Computed properties of SrLiBi (P-6m2)

SrLiBi was built from SrCuBi (P-6m2) by replacing Cu by Li.

We optimised the atoms and lattice with plane-wave r2SCAN in our DFT code, keeping the symmetry. We then ran RPA@r2SCAN (VASP) on the result. For comparison we relaxed it with the hybrid HSE06 (our DFT code) and PBEsol (our DFT code).

Computing times, on virtual CPUs of a shared AMD EPYC server
Method | k-points | One run
r2SCAN (our DFT code) | 9×9×8 | 33 s on 1 CPU
r2SCAN (GPAW) | 9×9×8 | not given
PBEsol (our DFT code) | 9×9×8 | 21 s on 1 CPU
rSCAN (GPAW) | 9×9×8 | not given
MS-PBEl (VASP) | 9×9×8 | not given
HSE06 (our DFT code) | 9×9×8 | 87 s on 4 CPUs
RPA@r2SCAN (VASP) | n/a | not given
One run is the wall time to compute the 3-atom cell from scratch, at fixed geometry with those k-points, plus any analysis of its bands, orbitals and charges, which differs between methods. The RPA's time for a cell covers about twenty starts of its program, on the primitive cell and several k-meshes, which count as one run.

Spin-orbit coupling is left out of the properties listed below, though the crystal holds Bi. The RPA's numerical error is about 5 meV per atom in a crystal with a clear gap and 15 in one without, or at times three times that, so it doesn't resolve smaller differences.

The crystal is hexagonal (P-6m2). Its primitive cell in fractional coordinates:
a, b, c = 4.777, 4.777, 4.62 Å; α, β, γ = 90°, 90°, 120°
Li 0.3333 0.6667 0.5
Sr 0 0 0
Bi 0.6667 0.3333 0.5

Property | r2SCAN | HSE06 | PBEsol | RPA@r2SCAN
Band gap (eV) | 0.54 | 0.62 | 0.17 | n/a
Formation energy (eV/atom) | −0.904 | −0.868 | −0.768 | −0.886
Volume per atom (Å³) | 30.43 | 30.29 | 29.44 | n/a
Bulk modulus (GPa) | 30 | 30 | 30 | n/a
Harmonic-mean electron mass (m_e) | 0.581 | 0.520 | n/a | n/a
Harmonic-mean hole mass (m_e) | 0.37 | 0.34 | n/a | n/a
Shear modulus (GPa) | 22 | 22 | 21 | n/a
Debye temperature from elasticity (K) | 210 | 208 | 206 | n/a
Highest TO phonon at Γ (cm⁻¹) | n/a | 364 | 367 | n/a

In r2SCAN the gap is indirect; the valence edge is mainly Bi p.

At 0 K, PBEsol finds no imaginary vibration at the zone centre.